Computed properties of SnPbGeBr6 (P312)

SnPbGeBr6 was built from Pb2GeBr6 (P-31m) by replacing 50% of the Pb by Sn in an ordered pattern.

We optimised the atoms and lattice with plane-wave r2SCAN+rVV10 in VASP, keeping the symmetry. We then ran G0W0@HSE06 (VASP) on the result. For comparison we relaxed it with rev-vdW-DF2 (VASP).

Computing times, on virtual CPUs of a shared Intel Xeon server
Method | k-points | One run
r2SCAN+rVV10 (VASP) | 4×4×4 | not given
rev-vdW-DF2 (VASP) | 4×4×4 | not given
GLLB-SC (GPAW) | 4×4×4 | 59 s on 2 CPUs
HSE06 (PySCF) | 2×2×2 | not given
DD-r2SCANH (VASP) | 2×2×2 | not given
G0W0@HSE06 (VASP) | 2×2×2 | not given
evGW0@r2SCAN (VASP) | 2×2×2 | not given
One run is the wall time to compute the 9-atom cell from scratch, at fixed geometry with those k-points, plus any analysis of its bands, orbitals and charges, which differs between methods. One run of DD-r2SCANH (VASP) leaves out the run for its permittivity.

The G0W0@HSE06 gap is rough, as its basis and k-mesh aren't fully converged. Spin-orbit coupling is left out of the properties listed below, though the crystal holds Pb. The formation energy's elemental references include the Br2 molecule.

{"space_group": "P312 (No. 149)", "abc_angstrom": [7.321, 7.321, 6.368], "angles": [90, 90, 120], "sites": [["Ge", "1a", 0, 0, 0], ["Br", "6l", 0.0045, 0.316, 0.2601], ["Sn", "1c", 0.3333, 0.6667, 0], ["Pb", "1e", 0.6667, 0.3333, 0]]}

Property | r2SCAN+rVV10 | G0W0@HSE06 | rev-vdW-DF2
Band gap (eV) | 2.16 | 3.34 | 1.84
Formation energy (eV/atom) | −0.983 | n/a | −0.981
Volume per atom (Å³) | 32.84 | n/a | 33.04
Bulk modulus (GPa) | 17 | n/a | 16
Harmonic-mean electron mass (m_e) | 0.388 | n/a | n/a
Harmonic-mean hole mass (m_e) | 0.90 | n/a | n/a

In r2SCAN+rVV10 the gap is direct; the valence edge is mainly Br p and Sn s; the conduction edge is mainly Sn p, Ge p and Pb p. The self-consistent evGW0@r2SCAN in the program VASP gives a band gap of 3.25 eV. Local-orbital vdW-DF2 in the program SIESTA disagrees on the volume per atom, giving 37.00 Å³.